Monoclinic K2Fe2Nb4O13 from first principles

The starting structure is Materials Project mp-17508.

VASP relaxed the atoms and the lattice in PBE+U, with PBE PAW potentials (O, K_sv, Fe_pv, Nb_pv), a 520 eV cutoff, Gaussian smearing of 0.05 eV, U = 5.3 eV on Fe d and 6×6×3 k-points along the computed cell's own vectors. r2SCAN was run once at that geometry, with no U, from the same starting spins. The spins are collinear and spin–orbit coupling is left out, so no moment has an orbital part. An atom's moment is the part within a sphere round it, so the atoms' moments needn't add up to the cell's. In a test, such moments on V to Ni lay typically 0.2 to 0.4 μB from measured ordered moments. In a test, a search of spin orders like the one below ended with antiparallel spins for three in four known antiferromagnets, and with parallel ones for seven in eight ferromagnets.

Computing times, on virtual CPUs of a shared Intel Xeon server
Method | k-points | Work | Runs | Total CPU time
PBE+U (VASP) | 6×6×3 | 1 cell of 21 atoms, relaxed | 4 | 6.1 h
r2SCAN (VASP) | 6×6×3 | 1 cell of 21 atoms, fixed geometry | 1 | 1.7 h
A total includes any relaxation, mostly from another method's geometry, and further runs for band edges, spin states, other properties or references, whose cells and meshes can differ.

The PBE+U formation energy is against the pure elements, each relaxed by the same method but with no U on Fe. It includes the fitted corrections of Wang et al. (2021) that the Materials Project uses: −0.687 eV for each O and −2.256 eV for each Fe. In a test on known compounds, such values lay typically 0.05 eV per atom from measured enthalpies, and over 0.18 in one case of ten. It doesn't show whether the crystal is stable against other compounds.

The crystal is monoclinic (C2/m). Its 21-atom cell in fractional coordinates:
a, b, c = 3.951, 8.501, 9.64 Å; α, β, γ = 100.06°, 90°, 103.44°
O 0.6246 0.2493 0.6109
O 0.3754 0.7507 0.3891
O 0 0 0.5
O 0.7005 0.4011 0.9366
O 0.2995 0.5989 0.0634
O 0.1606 0.3212 0.417
O 0.8394 0.6788 0.583
O 0.0686 0.1372 0.8024
O 0.778 0.556 0.2607
O 0.222 0.444 0.7393
O 0.9314 0.8628 0.1976
O 0.1314 0.2627 0.1073
O 0.8686 0.7373 0.8927
K 0.5496 0.0992 0.2454
K 0.4504 0.9008 0.7546
Fe 0.7641 0.5282 0.7268
Fe 0.2359 0.4718 0.2732
Nb 0.8357 0.6715 0.0664
Nb 0.8815 0.7631 0.4189
Nb 0.1643 0.3285 0.9336
Nb 0.1185 0.2369 0.5811

Spin moments in μB, in the same order of atoms:
PBE+U: 0.02 0.02 0.00 0.02 0.02 0.01 0.01 0.00 0.03 0.03 0.00 0.02 0.02 0.00 0.00 3.74 3.74 0.02 0.03 0.02 0.03
r2SCAN: 0.04 0.04 0.01 0.03 0.03 0.04 0.04 0.01 0.07 0.07 0.01 0.04 0.04 0.00 0.00 3.67 3.67 0.00 0.00 0.00 0.00

Net spin moment of the 21-atom cell: PBE+U gives 8.00 μB, r2SCAN gives 8.01 μB
Formation energy: PBE+U gives −2.689 eV/atom
Volume: PBE+U gives 14.75 Å³ per atom

In PBE+U the state given has parallel spins, and a gap at the computed k-points. Its spins started with sizes of 5 μB on Fe and 0.6 μB on Nb. The crystal was first relaxed from a start with parallel spins, and one other pattern of signs was then tried at that geometry. The first state is the one given. The other had antiparallel spins that cancel, and lay within 1 meV per atom of Fe of it, above or below. So small a difference leaves the true order open. The relaxation kept the symmetry of the atoms and their starting spins. Any distortions of under 0.02 Å were then averaged out.